Relaxed structures: NiMn

A uniaxial stress strained NiMn along [111]. Positive strain is tensile. The atoms and the rest of the lattice relaxed, so that the only stress is the imposed one.

NiMn (Pm-3m), -1.5% uniaxial strain along [111], spin-polarized, relaxed in PBEsol (GPAW):
{"group": "R-3m", "cell": {"a": 4.079, "c": 4.904}, "sites": [["Mn", "3a", 0, 0, 0], ["Ni", "3b", 0, 0, 0.5]]}

NiMn (Pm-3m), -3% uniaxial strain along [111], spin-polarized, relaxed in PBEsol (GPAW):
{"group": "R-3m", "cell": {"a": 4.092, "c": 4.829}, "sites": [["Mn", "3a", 0, 0, 0], ["Ni", "3b", 0, 0, 0.5]]}

NiMn (Pm-3m), -4.5% uniaxial strain along [111], spin-polarized, relaxed in PBEsol (GPAW):
{"group": "R-3m", "cell": {"a": 4.107, "c": 4.755}, "sites": [["Mn", "3a", 0, 0, 0], ["Ni", "3b", 0, 0, 0.5]]}

NiMn (Pm-3m), -4.5% uniaxial strain along [111], other dimensions held, spin-polarized, relaxed in PBEsol (GPAW):
{"group": "R-3m", "cell": {"a": 4.065, "c": 4.755}, "sites": [["Mn", "3a", 0, 0, 0], ["Ni", "3b", 0, 0, 0.5]]}
